Relaxed structures: ZrNbGe2Sb2

In ZrNbGe2Sb2, every Nb atom was replaced by Ti, Mo or Hf. Each began in the structure of ZrNbGe2Sb2, and the atoms and the lattice relaxed within its symmetry.

ZrNbGe2Sb2 (P4mm), relaxed in optB86b-vdW (VASP):
{"group": "P4mm", "cell": {"a": 3.786, "c": 8.469}, "sites": [["Ge", "2c", 0, 0.5, 0.254], ["Nb", "1b", 0.5, 0.5, 0.4954], ["Sb", "1a", 0, 0, 0.6312], ["Sb", "1b", 0.5, 0.5, 0.8549], ["Zr", "1a", 0, 0, 0.9993]]}

ZrNbGe2Sb2 (P4mm), relaxed in BEEF-vdW (VASP):
{"group": "P4mm", "cell": {"a": 3.798, "c": 8.519}, "sites": [["Ge", "2c", 0, 0.5, 0.2546], ["Nb", "1b", 0.5, 0.5, 0.4948], ["Sb", "1a", 0, 0, 0.6311], ["Sb", "1b", 0.5, 0.5, 0.8538], ["Zr", "1a", 0, 0, 0]]}

ZrNbGe2Sb2 (P4mm), relaxed in rSCAN (GPAW):
{"group": "P4mm", "cell": {"a": 3.767, "c": 8.463}, "sites": [["Ge", "2c", 0, 0.5, 0.2548], ["Nb", "1b", 0.5, 0.5, 0.4946], ["Sb", "1a", 0, 0, 0.6306], ["Sb", "1b", 0.5, 0.5, 0.8538], ["Zr", "1a", 0, 0, 0.0002]]}

ZrNbGe2Sb2 (P4mm), relaxed in HSE06 (our DFT code):
{"group": "P4mm", "cell": {"a": 3.75, "c": 8.444}, "sites": [["Ge", "2c", 0, 0.5, 0.2552], ["Nb", "1b", 0.5, 0.5, 0.495], ["Sb", "1a", 0, 0, 0.6312], ["Sb", "1b", 0.5, 0.5, 0.8527], ["Zr", "1a", 0, 0, 0.9996]]}

ZrNbGe2Sb2 (P4mm), relaxed in HISS (our DFT code):
{"group": "P4mm", "cell": {"a": 3.737, "c": 8.424}, "sites": [["Ge", "2c", 0, 0.5, 0.2556], ["Nb", "1b", 0.5, 0.5, 0.4951], ["Sb", "1a", 0, 0, 0.6309], ["Sb", "1b", 0.5, 0.5, 0.8522], ["Zr", "1a", 0, 0, 0.9994]]}

ZrNbGe2Sb2 (P4mm), relaxed in rev-vdW-DF2 (CP2K):
{"group": "P4mm", "cell": {"a": 3.818, "c": 8.524}, "sites": [["Ge", "2c", 0, 0.5, 0.2542], ["Nb", "1b", 0.5, 0.5, 0.4946], ["Sb", "1a", 0, 0, 0.6292], ["Sb", "1b", 0.5, 0.5, 0.8569], ["Zr", "1a", 0, 0, 0.9998]]}

ZrTiGe2Sb2 (P4mm), relaxed in PBEsol (our DFT code):
{"group": "P4mm", "cell": {"a": 3.73, "c": 8.386}, "sites": [["Ge", "2c", 0, 0.5, 0.2577], ["Sb", "1a", 0, 0, 0.6254], ["Sb", "1b", 0.5, 0.5, 0.8506], ["Ti", "1b", 0.5, 0.5, 0.4972], ["Zr", "1a", 0, 0, 0.0002]]}

ZrTiGe2Sb2 (P4mm), relaxed in optB86b-vdW (VASP):
{"group": "P4mm", "cell": {"a": 3.776, "c": 8.445}, "sites": [["Ge", "2c", 0, 0.5, 0.2574], ["Sb", "1a", 0, 0, 0.6245], ["Sb", "1b", 0.5, 0.5, 0.8523], ["Ti", "1b", 0.5, 0.5, 0.4979], ["Zr", "1a", 0, 0, 0.9993]]}

ZrTiGe2Sb2 (P4mm), relaxed in BEEF-vdW (VASP):
{"group": "P4mm", "cell": {"a": 3.791, "c": 8.504}, "sites": [["Ge", "2c", 0, 0.5, 0.2576], ["Sb", "1a", 0, 0, 0.6249], ["Sb", "1b", 0.5, 0.5, 0.8515], ["Ti", "1b", 0.5, 0.5, 0.4969], ["Zr", "1a", 0, 0, 0.0003]]}

ZrTiGe2Sb2 (P4mm), relaxed in rSCAN (GPAW):
{"group": "P4mm", "cell": {"a": 3.755, "c": 8.466}, "sites": [["Ge", "2c", 0, 0.5, 0.2575], ["Sb", "1a", 0, 0, 0.6253], ["Sb", "1b", 0.5, 0.5, 0.8513], ["Ti", "1b", 0.5, 0.5, 0.4967], ["Zr", "1a", 0, 0, 0.0005]]}

ZrTiGe2Sb2 (P4mm), relaxed in HSE06 (our DFT code):
{"group": "P4mm", "cell": {"a": 3.742, "c": 8.443}, "sites": [["Ge", "2c", 0, 0.5, 0.2582], ["Sb", "1a", 0, 0, 0.624], ["Sb", "1b", 0.5, 0.5, 0.8512], ["Ti", "1b", 0.5, 0.5, 0.4977], ["Zr", "1a", 0, 0, 0.9996]]}

ZrTiGe2Sb2 (P4mm), relaxed in HISS (our DFT code):
{"group": "P4mm", "cell": {"a": 3.724, "c": 8.431}, "sites": [["Ge", "2c", 0, 0.5, 0.2588], ["Sb", "1a", 0, 0, 0.6233], ["Sb", "1b", 0.5, 0.5, 0.8505], ["Ti", "1b", 0.5, 0.5, 0.4978], ["Zr", "1a", 0, 0, 0.9997]]}

ZrMoGe2Sb2 (P4mm), relaxed in PBEsol (our DFT code):
{"group": "P4mm", "cell": {"a": 3.719, "c": 8.262}, "sites": [["Ge", "2c", 0, 0.5, 0.2562], ["Mo", "1b", 0.5, 0.5, 0.494], ["Sb", "1a", 0, 0, 0.6291], ["Sb", "1b", 0.5, 0.5, 0.8515], ["Zr", "1a", 0, 0, 0.0018]]}

ZrMoGe2Sb2 (P4mm), relaxed in optB86b-vdW (VASP):
{"group": "P4mm", "cell": {"a": 3.764, "c": 8.318}, "sites": [["Ge", "2c", 0, 0.5, 0.256], ["Mo", "1b", 0.5, 0.5, 0.4945], ["Sb", "1a", 0, 0, 0.6285], ["Sb", "1b", 0.5, 0.5, 0.8528], ["Zr", "1a", 0, 0, 0.0011]]}

ZrMoGe2Sb2 (P4mm), relaxed in BEEF-vdW (VASP):
{"group": "P4mm", "cell": {"a": 3.78, "c": 8.373}, "sites": [["Ge", "2c", 0, 0.5, 0.2562], ["Mo", "1b", 0.5, 0.5, 0.4939], ["Sb", "1a", 0, 0, 0.6288], ["Sb", "1b", 0.5, 0.5, 0.8521], ["Zr", "1a", 0, 0, 0.0017]]}

ZrMoGe2Sb2 (P4mm), relaxed in rSCAN (GPAW):
{"group": "P4mm", "cell": {"a": 3.746, "c": 8.309}, "sites": [["Ge", "2c", 0, 0.5, 0.2563], ["Mo", "1b", 0.5, 0.5, 0.4938], ["Sb", "1a", 0, 0, 0.629], ["Sb", "1b", 0.5, 0.5, 0.8515], ["Zr", "1a", 0, 0, 0.002]]}

ZrMoGe2Sb2 (P4mm), relaxed in HSE06 (our DFT code):
{"group": "P4mm", "cell": {"a": 3.73, "c": 8.266}, "sites": [["Ge", "2c", 0, 0.5, 0.2559], ["Mo", "1b", 0.5, 0.5, 0.4952], ["Sb", "1a", 0, 0, 0.6299], ["Sb", "1b", 0.5, 0.5, 0.8506], ["Zr", "1a", 0, 0, 0.0012]]}

ZrMoGe2Sb2 (P4mm), relaxed in HISS (our DFT code):
{"group": "P4mm", "cell": {"a": 3.716, "c": 8.242}, "sites": [["Ge", "2c", 0, 0.5, 0.2561], ["Mo", "1b", 0.5, 0.5, 0.4954], ["Sb", "1a", 0, 0, 0.63], ["Sb", "1b", 0.5, 0.5, 0.85], ["Zr", "1a", 0, 0, 0.0012]]}

ZrHfGe2Sb2 (P4mm), relaxed in PBEsol (our DFT code):
{"group": "P4mm", "cell": {"a": 3.781, "c": 8.555}, "sites": [["Ge", "2c", 0, 0.5, 0.2494], ["Hf", "1b", 0.5, 0.5, 0.4974], ["Sb", "1a", 0, 0, 0.6358], ["Sb", "1b", 0.5, 0.5, 0.8581], ["Zr", "1a", 0, 0, 0.9988]]}

ZrHfGe2Sb2 (P4mm), relaxed in optB86b-vdW (VASP):
{"group": "P4mm", "cell": {"a": 3.826, "c": 8.611}, "sites": [["Ge", "2c", 0, 0.5, 0.2494], ["Hf", "1b", 0.5, 0.5, 0.4983], ["Sb", "1a", 0, 0, 0.6342], ["Sb", "1b", 0.5, 0.5, 0.8596], ["Zr", "1a", 0, 0, 0.9979]]}

ZrHfGe2Sb2 (P4mm), relaxed in BEEF-vdW (VASP):
{"group": "P4mm", "cell": {"a": 3.841, "c": 8.673}, "sites": [["Ge", "2c", 0, 0.5, 0.2495], ["Hf", "1b", 0.5, 0.5, 0.4973], ["Sb", "1a", 0, 0, 0.6349], ["Sb", "1b", 0.5, 0.5, 0.8589], ["Zr", "1a", 0, 0, 0.9989]]}

ZrHfGe2Sb2 (P4mm), relaxed in rSCAN (GPAW):
{"group": "P4mm", "cell": {"a": 3.807, "c": 8.635}, "sites": [["Ge", "2c", 0, 0.5, 0.2495], ["Hf", "1b", 0.5, 0.5, 0.4972], ["Sb", "1a", 0, 0, 0.6348], ["Sb", "1b", 0.5, 0.5, 0.8587], ["Zr", "1a", 0, 0, 0.9991]]}

ZrHfGe2Sb2 (P4mm), relaxed in HSE06 (our DFT code):
{"group": "P4mm", "cell": {"a": 3.797, "c": 8.633}, "sites": [["Ge", "2c", 0, 0.5, 0.2488], ["Hf", "1b", 0.5, 0.5, 0.4981], ["Sb", "1a", 0, 0, 0.6356], ["Sb", "1b", 0.5, 0.5, 0.8597], ["Zr", "1a", 0, 0, 0.998]]}

ZrHfGe2Sb2 (P4mm), relaxed in HISS (our DFT code):
{"group": "P4mm", "cell": {"a": 3.783, "c": 8.627}, "sites": [["Ge", "2c", 0, 0.5, 0.249], ["Hf", "1b", 0.5, 0.5, 0.4981], ["Sb", "1a", 0, 0, 0.6356], ["Sb", "1b", 0.5, 0.5, 0.8593], ["Zr", "1a", 0, 0, 0.9979]]}

ZrHfGe2Sb2 (P4mm), relaxed in rev-vdW-DF2 (CP2K):
{"group": "P4mm", "cell": {"a": 3.858, "c": 8.668}, "sites": [["Ge", "2c", 0, 0.5, 0.2494], ["Hf", "1b", 0.5, 0.5, 0.4976], ["Sb", "1a", 0, 0, 0.6323], ["Sb", "1b", 0.5, 0.5, 0.8614], ["Zr", "1a", 0, 0, 0.9987]]}

ZrHfGe2Sb2 (P4mm), held on the lattice of ZrNbGe2Sb2, relaxed in r2SCAN (our DFT code):
{"group": "P4mm", "cell": {"a": 3.773, "c": 8.483}, "sites": [["Ge", "2c", 0, 0.5, 0.2497], ["Hf", "1b", 0.5, 0.5, 0.4975], ["Sb", "1a", 0, 0, 0.6355], ["Sb", "1b", 0.5, 0.5, 0.8577], ["Zr", "1a", 0, 0, 0.9987]]}

ZrHfGe2Sb2 (P4mm), held on the lattice of ZrNbGe2Sb2, relaxed in PBEsol (our DFT code):
{"group": "P4mm", "cell": {"a": 3.738, "c": 8.412}, "sites": [["Ge", "2c", 0, 0.5, 0.2493], ["Hf", "1b", 0.5, 0.5, 0.4976], ["Sb", "1a", 0, 0, 0.6361], ["Sb", "1b", 0.5, 0.5, 0.8578], ["Zr", "1a", 0, 0, 0.9986]]}

ZrHfGe2Sb2 (P4mm), held on the lattice of ZrNbGe2Sb2, relaxed in optB86b-vdW (VASP):
{"group": "P4mm", "cell": {"a": 3.786, "c": 8.469}, "sites": [["Ge", "2c", 0, 0.5, 0.2493], ["Hf", "1b", 0.5, 0.5, 0.4985], ["Sb", "1a", 0, 0, 0.6346], ["Sb", "1b", 0.5, 0.5, 0.8593], ["Zr", "1a", 0, 0, 0.9977]]}

ZrHfGe2Sb2 (P4mm), held on the lattice of ZrNbGe2Sb2, relaxed in BEEF-vdW (VASP):
{"group": "P4mm", "cell": {"a": 3.798, "c": 8.519}, "sites": [["Ge", "2c", 0, 0.5, 0.2494], ["Hf", "1b", 0.5, 0.5, 0.4975], ["Sb", "1a", 0, 0, 0.6355], ["Sb", "1b", 0.5, 0.5, 0.8584], ["Zr", "1a", 0, 0, 0.9986]]}

ZrHfGe2Sb2 (P4mm), held on the lattice of ZrNbGe2Sb2, relaxed in rSCAN (GPAW):
{"group": "P4mm", "cell": {"a": 3.767, "c": 8.463}, "sites": [["Ge", "2c", 0, 0.5, 0.2494], ["Hf", "1b", 0.5, 0.5, 0.4976], ["Sb", "1a", 0, 0, 0.6354], ["Sb", "1b", 0.5, 0.5, 0.8584], ["Zr", "1a", 0, 0, 0.9987]]}

ZrHfGe2Sb2 (P4mm), held on the lattice of ZrNbGe2Sb2, relaxed in HSE06 (our DFT code):
{"group": "P4mm", "cell": {"a": 3.75, "c": 8.444}, "sites": [["Ge", "2c", 0, 0.5, 0.2488], ["Hf", "1b", 0.5, 0.5, 0.4981], ["Sb", "1a", 0, 0, 0.6364], ["Sb", "1b", 0.5, 0.5, 0.8586], ["Zr", "1a", 0, 0, 0.998]]}

ZrHfGe2Sb2 (P4mm), held on the lattice of ZrNbGe2Sb2, relaxed in HISS (our DFT code):
{"group": "P4mm", "cell": {"a": 3.737, "c": 8.425}, "sites": [["Ge", "2c", 0, 0.5, 0.249], ["Hf", "1b", 0.5, 0.5, 0.4981], ["Sb", "1a", 0, 0, 0.6365], ["Sb", "1b", 0.5, 0.5, 0.8581], ["Zr", "1a", 0, 0, 0.998]]}
